Relaxed structures: YScGaN3

The amount of Ge in YScGaN3 was varied, by putting it in place of one Ga atom (site 1 of 2) in cells of 36 and 24 atoms. In each cell the atoms and the lattice relaxed.

Ge substituting for Ga (site 1 of 2) in YScGaN3 (P3m1), 16.7% Ge, relaxed in PBEsol:
{"group": "P31m", "cell": {"a": 5.573, "c": 15.432}, "sites": [["Ga", "2b", "1/3", "2/3", 0.0029], ["Ga", "3c", 0, 0.333, 0.3387], ["Ge", "1a", 0, 0, 0.0027], ["N", "1a", 0, 0, 0.2594], ["N", "1a", 0, 0, 0.7435], ["N", "2b", "1/3", "2/3", 0.2601], ["N", "2b", "1/3", "2/3", 0.743], ["N", "3c", 0, 0.3255, 0.0775], ["N", "3c", 0, 0.3333, 0.5757], ["N", "3c", 0, 0.6668, 0.4107], ["N", "3c", 0, 0.6761, 0.9317], ["Sc", "1a", 0, 0, 0.4949], ["Sc", "2b", "1/3", "2/3", 0.4948], ["Sc", "3c", 0, 0.667, 0.6591], ["Y", "3c", 0, 0.335, 0.8335], ["Y", "3c", 0, 0.6651, 0.1724]]}

Ge substituting for Ga (site 1 of 2) in YScGaN3 (P3m1), 25% Ge, relaxed in PBEsol:
24
Lattice="1.6067 2.7828 0 1.6067 -2.7828 0 0 0 -31.0155" pbc="T T T"
Ge 0 0 -30.972
N 1.607 0.928 -29.85
Y 1.607 -0.928 -28.253
N 0 0 -26.969
Ga 1.607 0.928 -25.672
N 1.607 -0.928 -24.638
Sc 0 0 -23.261
N 1.607 0.928 -22.072
Sc 1.607 -0.928 -20.726
N 0 0 -19.486
Y 1.607 0.928 -18.015
N 1.607 -0.928 -16.608
Ga 0 0 -15.453
N 1.607 0.928 -14.289
Y 1.607 -0.928 -12.886
N 0 0 -11.474
Ga 1.607 0.928 -10.319
N 1.607 -0.928 -9.142
Sc 0 0 -7.906
N 1.607 0.928 -6.609
Sc 1.607 -0.928 -5.366
N 0 0 -4.026
Y 1.607 0.928 -2.695
N 1.607 -0.928 -1.008
